Relaxed structures: GaAlNP

The amount of Si in GaAlNP was varied, by putting it in place of one N atom in cells of 32 and 16 atoms. In each cell the atoms and the lattice relaxed.

Si substituting for N in GaAlNP (Pmm2), 12.5% Si, relaxed in PBEsol (VASP):
{"group": "Fmm2", "cell": {"a": 14.222, "b": 14.35, "c": 9.856}, "sites": [["Al", "8d", 0.1174, 0, 0.6017], ["Al", "8d", 0.1563, 0, 0.1114], ["Al", "16e", 0.1261, 0.2472, 0.5951], ["Ga", "8c", 0, 0.1183, 0.3933], ["Ga", "8c", 0, 0.1484, 0.8903], ["Ga", "16e", 0.2475, 0.1271, 0.3984], ["N", "4a", 0, 0, 0.5044], ["N", "8b", 0.25, 0.25, 0.0068], ["N", "8c", 0, 0.2374, 0.5046], ["N", "8d", 0.2343, 0, 0.5035], ["P", "16e", 0.1258, 0.1274, 0.2473], ["P", "16e", 0.1266, 0.1261, 0.7503], ["Si", "4a", 0, 0, 0.0079]]}

Si substituting for N in GaAlNP (Pmm2), 25% Si, relaxed in PBEsol (VASP):
16
Lattice="3.6449 3.6644 4.94 -3.6449 3.6644 -4.94 -3.6449 3.6644 4.94" pbc="T T T"
P -1.804 3.662 -1.246
Ga -3.645 3.711 0.176
Ga 0 3.877 0.184
Ga 0 7.117 0.184
Ga -3.645 7.283 0.176
Si 0 1.832 1.325
N -3.645 5.497 1.284
N 0 5.497 1.319
Al -5.439 5.497 2.203
Al -1.851 5.497 2.203
P -1.841 3.666 3.694
P 1.841 3.666 3.694
P -1.841 7.327 3.694
N 0 5.497 6.141
Al -1.51 5.497 7.246
Al 1.51 5.497 7.246
